Monoclinic Zn3Al3As2PS3 from first principles

This crystal was modelled from ZnAlAsS (R3m) by replacing 33.3% of the As by P in an ordered pattern.

How was it computed?
PBEsol: plane-wave DFT (VASP), gave the structure
HSE06: hybrid DFT (VASP), at the PBEsol geometry
PET-OMat-S: machine-learned potential, relaxed for itself

Computing times, on virtual CPUs of a shared Intel Xeon server
Method | k-points | One run
PBEsol (VASP) | 4×5×5 | not given
r2SCAN (GPAW) | 4×5×5 | 20 min on 8 CPUs
mTASK (VASP) | 4×5×5 | not given
DD-RSH-CAM (VASP) | 2×3×3 | not given
HSE06 (VASP) | 2×3×3 | not given
PET-OMat-S | n/a | under 1 s on 1 CPU
One run is the wall time to compute the 12-atom cell from scratch, at fixed geometry with those k-points, plus any analysis of its bands, orbitals and charges, which differs between methods. One run of DD-RSH-CAM (VASP) leaves out the run for its permittivity.

The formation energy's elemental references include orthorhombic P and the S8 molecule.

What does the calculation predict?
Property | Method and value
Band gap (eV) | PBEsol gives 1.42, HSE06 gives 2.53
Formation energy (eV/atom) | PBEsol gives −0.647, PET-OMat-S gives −0.678
Volume per atom (Å³) | PBEsol gives 20.67, PET-OMat-S gives 21.45
Mean static permittivity | PBEsol gives 10.4
Bulk modulus (GPa) | PBEsol gives 75, PET-OMat-S gives 67
Harmonic-mean electron mass (m_e) | PBEsol gives 0.176

In PBEsol the gap is direct in this ordered cell; the valence edge is mainly As p and P p; the conduction edge is mainly Zn s and S s. mTASK in the program VASP disagrees on the band gap, giving 3.21 eV.

What is known of its stability?
At 0 K, PBEsol finds no imaginary vibration at the zone centre.

Where are the atoms?
The crystal is monoclinic (Cm). Its primitive cell in fractional coordinates:
a, b, c = 6.689, 6.742, 6.742 Å; α, β, γ = 120°, 99.67°, 99.67°
Al 0.4931 0.5046 0.5046
Al 0.4924 0.8317 0.1564
Al 0.4924 0.1564 0.8317
S 0.1267 0.3752 0.3752
S 0.1263 0.7105 0.0407
S 0.1263 0.0407 0.7105
Zn 0.9905 0.9973 0.9973
Zn 0.0021 0.3334 0.6673
Zn 0.0021 0.6673 0.3334
P 0.6195 0.8729 0.8729
As 0.6205 0.2065 0.5408
As 0.6205 0.5408 0.2065